Relaxed structures: Ta4Ti3C7

The amount of Ag in Ta4Ti3C7 was varied, by putting it in place of one Ti atom (site 3 of 3) in cells of 42 and 28 atoms. In each cell the atoms and the lattice relaxed.

Ta4Ti3C7 (R3m), relaxed in PBEsol:
{"group": "R3m", "cell": {"a": 3.102, "c": 53.026}, "sites": [["C", "3a", 0, 0, 0.0718], ["C", "3a", 0, 0, 0.2151], ["C", "3a", 0, 0, 0.3563], ["C", "3a", 0, 0, 0.5003], ["C", "3a", 0, 0, 0.6413], ["C", "3a", 0, 0, 0.787], ["C", "3a", 0, 0, 0.9282], ["Ta", "3a", 0, 0, 0.4297], ["Ta", "3a", 0, 0, 0.7141], ["Ta", "3a", 0, 0, 0.8577], ["Ta", "3a", 0, 0, 0.9985], ["Ti", "3a", 0, 0, 0.1436], ["Ti", "3a", 0, 0, 0.2844], ["Ti", "3a", 0, 0, 0.572]]}

Ag substituting for Ti (site 3 of 3) in Ta4Ti3C7 (R3m), 11.1% Ag, relaxed in r2SCAN:
42
Lattice="0.0001 5.4305 0.0003 -4.7029 -2.7153 0.0003 -1.5692 0.906 17.8827" pbc="T T T"
Ta -3.135 -0.033 0.049
Ta -4.674 2.731 0.049
Ta -1.595 2.731 0.051
C -4.759 -0.873 1.217
C -3.135 1.745 1.217
C -1.511 4.558 1.217
Ti -4.702 0.906 2.658
Ti -1.568 0.904 2.657
Ag -3.133 3.619 2.815
C -3.137 0.151 3.913
C -4.835 2.641 3.913
C -1.438 2.64 3.914
Ti -4.693 -0.911 5.114
Ti -3.134 1.82 5.115
Ti -1.576 4.519 5.115
C -4.704 0.907 6.403
C -1.569 0.905 6.403
C -3.136 3.621 6.367
Ta -3.136 0.007 7.672
Ta -4.709 2.713 7.672
Ta -1.563 2.713 7.673
C -4.702 -0.906 8.938
C -3.136 1.814 8.94
C -1.571 4.524 8.94
Ti -4.704 0.908 10.193
Ti -1.571 0.905 10.193
Ti -3.134 3.62 10.187
C -3.137 0.001 11.44
C -4.704 2.716 11.44
C -1.568 2.716 11.44
Ta -4.703 -0.905 12.692
Ta -3.136 1.813 12.709
Ta -1.57 4.525 12.709
C -4.704 0.906 14.006
C -1.569 0.906 14.006
C -3.136 3.621 14.006
Ta -3.144 -0.004 15.304
Ta -4.704 2.725 15.304
Ta -1.562 2.712 15.304
C -4.704 -0.904 16.579
C -3.137 1.811 16.594
C -1.569 4.527 16.594

Ag substituting for Ti (site 3 of 3) in Ta4Ti3C7 (R3m), 11.1% Ag, relaxed in PBEsol:
42
Lattice="0 5.3958 0.0003 -4.6729 -2.698 0.0003 -1.5596 0.9004 17.7456" pbc="T T T"
Ta -3.115 -0.031 0.043
Ta -4.646 2.713 0.044
Ta -1.583 2.713 0.045
C -4.719 -0.873 1.243
C -3.115 1.745 1.244
C -1.511 4.523 1.244
Ti -4.672 0.9 2.623
Ti -1.558 0.898 2.623
Ag -3.113 3.596 2.781
C -3.116 0.133 3.881
C -4.789 2.632 3.882
C -1.443 2.632 3.882
Ti -4.663 -0.905 5.072
Ti -3.114 1.81 5.073
Ti -1.567 4.49 5.073
C -4.674 0.901 6.338
C -1.559 0.899 6.338
C -3.116 3.598 6.304
Ta -3.117 0.007 7.609
Ta -4.68 2.696 7.61
Ta -1.553 2.695 7.61
C -4.672 -0.9 8.87
C -3.116 1.802 8.872
C -1.561 4.496 8.872
Ti -4.674 0.902 10.111
Ti -1.561 0.899 10.111
Ti -3.115 3.597 10.105
C -3.117 0.001 11.341
C -4.675 2.699 11.341
C -1.558 2.698 11.341
Ta -4.673 -0.899 12.593
Ta -3.117 1.801 12.606
Ta -1.56 4.497 12.606
C -4.674 0.9 13.9
C -1.559 0.9 13.899
C -3.117 3.598 13.9
Ta -3.122 -0.002 15.198
Ta -4.674 2.705 15.198
Ta -1.554 2.696 15.197
C -4.674 -0.898 16.467
C -3.117 1.8 16.481
C -1.559 4.498 16.481
